Relaxed structures: FePt2Ni

In FePt2Ni, one Ni atom in 8 was replaced by Mn, Co or Au. All runs used one cell of 32 atoms, in which the atoms and the lattice relaxed.

FePt2Ni (P4/mmm), spin-polarized, relaxed in PBEsol:
{"group": "P4/mmm", "cell": {"a": 3.813, "c": 3.631}, "sites": [["Fe", "1a", 0, 0, 0], ["Ni", "1c", 0.5, 0.5, 0], ["Pt", "2e", 0, 0.5, 0.5]]}

Mn substituting for Ni in FePt2Ni (P4/mmm), 1 in 8, spin-polarized, relaxed in PBEsol:
{"group": "I4/mmm", "cell": {"a": 7.633, "c": 14.568}, "sites": [["Fe", "8f", 0.25, 0.25, 0.25], ["Fe", "8h", 0.2465, 0.2465, 0], ["Mn", "2b", 0, 0, 0.5], ["Ni", "2a", 0, 0, 0], ["Ni", "4c", 0, 0.5, 0], ["Ni", "4d", 0, 0.5, 0.25], ["Ni", "4e", 0, 0, 0.2503], ["Pt", "16n", 0, 0.2501, 0.1258], ["Pt", "16n", 0, 0.2514, 0.3752]]}

Mn substituting for Ni in FePt2Ni (P4/mmm), 1 in 8, spin-polarized, relaxed in r2SCAN:
{"group": "I4/mmm", "cell": {"a": 7.747, "c": 14.552}, "sites": [["Fe", "8f", 0.25, 0.25, 0.25], ["Fe", "8h", 0.2431, 0.2431, 0], ["Mn", "2b", 0, 0, 0.5], ["Ni", "2a", 0, 0, 0], ["Ni", "4c", 0, 0.5, 0], ["Ni", "4d", 0, 0.5, 0.25], ["Ni", "4e", 0, 0, 0.2508], ["Pt", "16n", 0, 0.25, 0.1261], ["Pt", "16n", 0, 0.2523, 0.375]]}

Co substituting for Ni in FePt2Ni (P4/mmm), 1 in 8, spin-polarized, relaxed in PBEsol:
{"group": "I4/mmm", "cell": {"a": 7.614, "c": 14.568}, "sites": [["Co", "2a", 0, 0, 0], ["Fe", "8f", 0.25, 0.25, 0.25], ["Fe", "8h", 0.2482, 0.2482, 0], ["Ni", "2b", 0, 0, 0.5], ["Ni", "4c", 0, 0.5, 0], ["Ni", "4d", 0, 0.5, 0.25], ["Ni", "4e", 0, 0, 0.2507], ["Pt", "16n", 0, 0.25, 0.1253], ["Pt", "16n", 0, 0.2502, 0.3752]]}

Co substituting for Ni in FePt2Ni (P4/mmm), 1 in 8, spin-polarized, relaxed in r2SCAN:
{"group": "I4/mmm", "cell": {"a": 7.702, "c": 14.609}, "sites": [["Co", "2a", 0, 0, 0], ["Fe", "8f", 0.25, 0.25, 0.25], ["Fe", "8h", 0.2482, 0.2482, 0], ["Ni", "2b", 0, 0, 0.5], ["Ni", "4c", 0, 0.5, 0], ["Ni", "4d", 0, 0.5, 0.25], ["Ni", "4e", 0, 0, 0.2509], ["Pt", "16n", 0, 0.2502, 0.3752], ["Pt", "16n", 0, 0.2506, 0.1256]]}

Au substituting for Ni in FePt2Ni (P4/mmm), 1 in 8, spin-polarized, relaxed in PBEsol:
{"group": "I4/mmm", "cell": {"a": 7.659, "c": 14.641}, "sites": [["Au", "2a", 0, 0, 0], ["Fe", "8f", 0.25, 0.25, 0.25], ["Fe", "8h", 0.2453, 0.2453, 0.5], ["Ni", "2b", 0, 0, 0.5], ["Ni", "4c", 0, 0.5, 0], ["Ni", "4d", 0, 0.5, 0.25], ["Ni", "4e", 0, 0, 0.2505], ["Pt", "16n", 0, 0.2493, 0.375], ["Pt", "16n", 0, 0.2545, 0.129]]}

Au substituting for Ni in FePt2Ni (P4/mmm), 1 in 8, spin-polarized, relaxed in r2SCAN:
{"group": "I4/mmm", "cell": {"a": 7.75, "c": 14.663}, "sites": [["Au", "2b", 0, 0, 0.5], ["Fe", "8f", 0.25, 0.25, 0.25], ["Fe", "8h", 0.2456, 0.2456, 0], ["Ni", "2a", 0, 0, 0], ["Ni", "4c", 0, 0.5, 0], ["Ni", "4d", 0, 0.5, 0.25], ["Ni", "4e", 0, 0, 0.2495], ["Pt", "16n", 0, 0.2491, 0.1249], ["Pt", "16n", 0, 0.2547, 0.3707]]}
